Relaxed structures: YPt2Al

Films of YPt2Al with (11-20) faces were cut to different thicknesses. Each has the bulk's composition, and bare surfaces. Indices refer to the conventional cell of the ordered crystal (R-3m). The in-plane lattice was held at the bulk's, and all atoms relaxed.

YPt2Al (R-3m), relaxed in r2SCAN+D3(BJ)+SOC:
{"group": "R-3m", "cell": {"a": 4.307, "c": 13.947}, "sites": [["Al", "3b", 0, 0, 0.5], ["Pt", "6c", 0, 0, 0.2131], ["Y", "3a", 0, 0, 0]]}

The (11-20) surface of YPt2Al (R-3m), 4.3 Å film, relaxed in r2SCAN:
8
Lattice="6.86 -0.0823 0 -1.3372 5.152 0 0 0 15.1628" pbc="T T F"
Pt 4.843 0.284 6.473
Pt 0.68 4.786 6.473
Y 2.761 2.535 6.741
Al -0.669 2.576 6.673
Y 0 0 8.422
Al 3.43 -0.041 8.49
Pt 4.779 2.168 8.69
Pt 0.744 2.901 8.69

The (11-20) surface of YPt2Al (R-3m), 4.3 Å film, relaxed in PBEsol:
8
Lattice="6.7803 0.0001 0 -1.2608 5.0666 0 0 0 15.1628" pbc="T T F"
Pt 4.805 0.319 6.489
Pt 0.715 4.748 6.489
Al -0.63 2.533 6.644
Y 2.76 2.533 6.703
Y 0 0 8.46
Al 3.39 0 8.519
Pt 4.735 2.214 8.674
Pt 0.784 2.852 8.674

The (11-20) surface of YPt2Al (R-3m), 4.3 Å film, relaxed in r2SCAN+D3(BJ)+SOC:
8
Lattice="6.8085 -0.0636 0 -1.3137 5.1077 0 0 0 15.1628" pbc="T T F"
Pt 4.805 0.303 6.467
Pt 0.69 4.741 6.467
Y 2.747 2.522 6.714
Al -0.657 2.554 6.666
Y 0 0 8.449
Al 3.404 -0.032 8.497
Pt 4.751 2.155 8.696
Pt 0.744 2.889 8.696

The (11-20) surface of YPt2Al (R-3m), 6.5 Å film, relaxed in r2SCAN:
12
Lattice="6.86 -0.0823 0 -1.3372 5.152 0 0 0 17.3257" pbc="T T F"
Pt 4.745 0.431 6.576
Y 2.761 2.535 6.581
Al -0.669 2.576 6.605
Pt 0.778 4.639 6.576
Y 0 0 8.663
Al 3.43 -0.041 8.663
Pt 4.714 2.329 8.663
Pt 0.809 2.741 8.663
Pt 4.745 0.431 10.749
Y 2.761 2.535 10.745
Al -0.669 2.576 10.721
Pt 0.778 4.639 10.749

The (11-20) surface of YPt2Al (R-3m), 6.5 Å film, relaxed in PBEsol:
12
Lattice="6.7803 0.0001 0 -1.2608 5.0666 0 0 0 17.3257" pbc="T T F"
Y 2.76 2.533 6.538
Pt 4.721 0.449 6.587
Al -0.63 2.533 6.601
Pt 0.798 4.618 6.587
Y 0 0 8.663
Al 3.39 0 8.663
Pt 4.661 2.359 8.663
Pt 0.859 2.708 8.663
Pt 4.721 0.449 10.739
Al -0.63 2.533 10.725
Pt 0.798 4.618 10.739
Y 2.76 2.533 10.787

The (11-20) surface of YPt2Al (R-3m), 6.5 Å film, relaxed in r2SCAN+D3(BJ)+SOC:
12
Lattice="6.8085 -0.0636 0 -1.3137 5.1077 0 0 0 17.3257" pbc="T T F"
Pt 4.718 0.429 6.57
Y 2.747 2.522 6.553
Al -0.657 2.554 6.602
Pt 0.777 4.615 6.57
Y 0 0 8.663
Al 3.404 -0.032 8.663
Pt 4.68 2.305 8.663
Pt 0.814 2.74 8.663
Al -0.657 2.554 10.724
Pt 4.718 0.429 10.755
Y 2.747 2.522 10.773
Pt 0.777 4.615 10.755

The (11-20) surface of YPt2Al (R-3m), 8.7 Å film, relaxed in r2SCAN:
16
Lattice="6.86 -0.0823 0 -1.3372 5.152 0 0 0 19.4885" pbc="T T F"
Pt 4.756 0.407 6.527
Pt 0.767 4.663 6.527
Al -0.669 2.576 6.627
Y 2.761 2.535 6.671
Y 0 0 8.608
Al 3.43 -0.041 8.636
Pt 4.785 2.196 8.726
Pt 0.737 2.874 8.726
Pt 4.836 0.256 10.762
Pt 0.687 4.813 10.762
Y 2.761 2.535 10.88
Al -0.669 2.576 10.852
Y 0 0 12.817
Al 3.43 -0.041 12.862
Pt 4.865 2.046 12.961
Pt 0.657 3.024 12.961

The (11-20) surface of YPt2Al (R-3m), 8.7 Å film, relaxed in PBEsol:
16
Lattice="6.7803 0.0001 0 -1.2608 5.0666 0 0 0 19.4885" pbc="T T F"
Pt 4.73 0.428 6.541
Pt 0.789 4.639 6.541
Al -0.63 2.533 6.605
Y 2.76 2.533 6.634
Y 0 0 8.596
Al 3.39 0 8.641
Pt 4.742 2.237 8.722
Pt 0.777 2.83 8.722
Pt 4.798 0.297 10.766
Al -0.63 2.533 10.848
Pt 0.722 4.77 10.766
Y 2.76 2.533 10.892
Y 0 0 12.854
Al 3.39 0 12.884
Pt 4.81 2.105 12.948
Pt 0.709 2.961 12.948

The (11-20) surface of YPt2Al (R-3m), 8.7 Å film, relaxed in r2SCAN+D3(BJ)+SOC:
16
Lattice="6.8085 -0.0636 0 -1.3137 5.1077 0 0 0 19.4885" pbc="T T F"
Pt 4.724 0.41 6.525
Pt 0.771 4.634 6.525
Y 2.747 2.522 6.647
Al -0.657 2.554 6.618
Y 0 0 8.605
Al 3.404 -0.032 8.639
Pt 4.754 2.187 8.723
Pt 0.74 2.857 8.723
Pt 4.801 0.271 10.766
Al -0.657 2.554 10.849
Pt 0.693 4.773 10.766
Y 2.747 2.522 10.884
Y 0 0 12.841
Al 3.404 -0.032 12.87
Pt 4.832 2.048 12.964
Pt 0.663 2.996 12.964
